Crystal record: Li5NiF8 (C2/m)

The starting structure is that of Li5CuF8 (R-3m), with Cu replaced by Ni.

Method
VASP relaxed the atoms and the lattice in PBE+U, with PBE PAW potentials (Li_sv, F, Ni_pv), a 520 eV cutoff, Gaussian smearing of 0.05 eV, U = 6.2 eV on Ni d and 5×5×5 k-points along the computed cell's own vectors. r2SCAN was run once at that geometry, with no U, from the same starting spins. The spins are collinear and spin–orbit coupling is left out, so no moment has an orbital part. An atom's moment is the part within a sphere round it, so the atoms' moments needn't add up to the cell's. In a test, such moments on V to Ni lay typically 0.2 to 0.4 μB from measured ordered moments. In a test, a search of spin orders like the one below ended with antiparallel spins for three in four known antiferromagnets, and with parallel ones for seven in eight ferromagnets.

Computing times, on virtual CPUs of a shared Intel Xeon server
Method | k-points | Work | Runs | Total CPU time
PBE+U (VASP) | 5×5×5 | 1 cell of 14 atoms, relaxed | 30 | 50 h
r2SCAN (VASP) | 5×5×5 | 1 cell of 14 atoms, fixed geometry | 1 | 1.9 h
A total includes any relaxation, mostly from another method's geometry, and further runs for band edges, spin states, other properties or references, whose cells and meshes can differ.

The relaxed crystal lies within 0.1 Å of the higher symmetry R-3m. In a test of crystals so near a higher symmetry, about one in twenty had stopped over 1 meV per atom short of its minimum. The PBE+U formation energy is against the pure elements, each relaxed by the same method but with no U on Ni. It includes the fitted corrections of Wang et al. (2021) that the Materials Project uses: −0.462 eV for each F and −2.541 eV for each Ni. In a test on known compounds, such values lay typically 0.05 eV per atom from measured enthalpies, and over 0.18 in one case of ten. It doesn't show whether the crystal is stable against other compounds.

Results
Net spin moment of the 14-atom cell: PBE+U gives 3.00 μB, r2SCAN gives 3.00 μB
Formation energy: PBE+U gives −2.847 eV/atom
Volume: PBE+U gives 10.21 Å³ per atom

In PBE+U the state given has parallel spins, and a gap at the computed k-points. Its spins started with sizes of 3 μB on Ni. The crystal was first relaxed from a start with parallel spins, and two other patterns of signs were then tried at that geometry. The first state was taken further. The nearest other had antiparallel spins that cancel, and lay 12 meV per atom of Ni above it. An order that wasn't tried may lie lower. While the symmetry was kept, the lowest of these states had partly filled d levels and no gap. So it was relaxed again with no symmetry, which lets the d orbitals fill otherwise. That lowered it by 24 meV per atom, and gave the structure and values here. The orders weren't compared again. Any distortions of under 0.02 Å were then averaged out. The crystal started in the space group R-3m and ended in C2/m. That change may belong to this one state at 0 K, and need not be seen in a sample.

Structure
The crystal is monoclinic (C2/m). Its 14-atom cell in extended XYZ format, in Å:
14
Lattice="2.9013 1.6817 4.908 -2.9013 1.6817 4.908 0 -3.3387 4.8996" pbc="T T T"
Li 0.003 0.012 12.629
Li 1.453 0.846 9.8
Li -1.448 0.846 9.8
Li 0.003 -0.002 2.062
Li 0.003 1.674 4.896
F 0.003 1.556 8.484
F 0.003 0.005 10.785
F 1.347 -0.766 8.471
F 1.347 0.776 6.22
F -1.342 -0.766 8.471
F -1.342 0.776 6.22
F 0.003 0.005 3.906
F 0.003 -1.546 6.207
Ni 0.003 0.005 7.346

Spin moments in μB, in the same order of atoms:
PBE+U: 0.00 0.00 0.00 0.00 0.00 0.10 0.00 0.10 0.10 0.10 0.10 0.00 0.10 2.32
r2SCAN: 0.00 0.00 0.00 0.00 0.00 0.11 0.01 0.12 0.12 0.12 0.12 0.01 0.11 2.20